Relaxed structures: Fe4CoAl

Films of Fe4CoAl were cut with (110) or (101) faces. Each has the bulk's composition, and bare surfaces. The in-plane lattice was held at the bulk's, and all atoms relaxed.

The (110) surface of Fe4CoAl (P4/mmm), 7.9 Å film, spin-polarized, relaxed in r2SCAN:
24
Lattice="8.2298 0 0 0 4.1642 0 0 0 18.9588" pbc="T T F"
Al 4.115 0 5.984
Fe 1.33 0 6.365
Fe 6.9 0 6.365
Fe 2.725 2.082 6.455
Fe 5.504 2.082 6.455
Co 0 2.082 6.583
Fe 2.728 0 8.276
Fe 5.502 0 8.276
Co 0 0 8.435
Fe 1.379 2.082 8.503
Fe 6.851 2.082 8.503
Al 4.115 2.082 8.583
Al 4.115 0 10.376
Fe 1.379 0 10.456
Fe 6.851 0 10.456
Co 0 2.082 10.524
Fe 2.728 2.082 10.683
Fe 5.502 2.082 10.683
Co 0 0 12.375
Fe 2.725 0 12.504
Fe 5.504 0 12.504
Fe 1.33 2.082 12.594
Fe 6.9 2.082 12.594
Al 4.115 2.082 12.974

The (110) surface of Fe4CoAl (P4/mmm), 7.9 Å film, spin-polarized, relaxed in PBEsol:
24
Lattice="8.4111 0 0 0 3.9727 0 0 0 18.9588" pbc="T T F"
Al 4.206 0 6.201
Fe 1.357 0 6.448
Fe 7.054 0 6.448
Co 0 1.986 6.631
Fe 2.74 1.986 6.556
Fe 5.671 1.986 6.556
Fe 2.746 0 8.355
Fe 5.665 0 8.355
Co 0 0 8.464
Fe 1.409 1.986 8.518
Al 4.206 1.986 8.546
Fe 7.002 1.986 8.518
Fe 1.409 0 10.44
Al 4.206 0 10.413
Fe 7.002 0 10.44
Co 0 1.986 10.495
Fe 2.746 1.986 10.603
Fe 5.665 1.986 10.603
Co 0 0 12.328
Fe 2.74 0 12.403
Fe 5.671 0 12.403
Fe 1.357 1.986 12.511
Fe 7.054 1.986 12.511
Al 4.206 1.986 12.758

The (101) surface of Fe4CoAl (P4/mmm), 10.7 Å film, spin-polarized, relaxed in r2SCAN:
24
Lattice="8.7387 0 0 0 2.9445 0 0 0 22.7661" pbc="T T F"
Fe 5.822 0 6.38
Fe 0.914 1.472 6.465
Al 3.749 1.472 6.923
Co 8.018 0 7.362
Fe 1.949 0 8.043
Fe 6.238 1.472 8.238
Fe 4.438 0 8.984
Fe 0.105 1.472 9.115
Al 2.67 1.472 9.97
Co 7.048 0 10.051
Fe 0.871 0 10.92
Fe 5.246 1.472 10.892
Fe 3.484 0 11.846
Fe 7.848 1.472 11.874
Co 6.046 0 12.715
Al 1.685 1.472 12.796
Fe 4.25 1.472 13.652
Fe 8.656 0 13.782
Fe 6.856 1.472 14.528
Fe 2.406 0 14.723
Co 5.075 0 15.405
Al 0.606 1.472 15.843
Fe 3.441 1.472 16.301
Fe 7.272 0 16.387

The (101) surface of Fe4CoAl (P4/mmm), 10.7 Å film, spin-polarized, relaxed in PBEsol:
24
Lattice="8.8678 0 0 0 2.8091 0 0 0 22.7661" pbc="T T F"
Fe 5.741 0 6.505
Fe 0.878 1.405 6.545
Al 3.676 1.405 7.145
Co 7.994 0 7.389
Fe 1.803 0 8.125
Fe 6.237 1.405 8.323
Fe 4.491 0 9.09
Fe 0.021 1.405 9.145
Al 2.668 1.405 10.017
Co 7.114 0 10.083
Fe 0.822 0 10.909
Fe 5.297 1.405 10.908
Fe 3.598 0 11.857
Fe 7.99 1.405 11.858
Co 6.173 0 12.683
Al 1.752 1.405 12.749
Fe 4.398 1.405 13.621
Fe 8.796 0 13.676
Fe 7.05 1.405 14.443
Fe 2.616 0 14.641
Co 5.294 0 15.377
Al 0.743 1.405 15.622
Fe 3.542 1.405 16.221
Fe 7.546 0 16.261
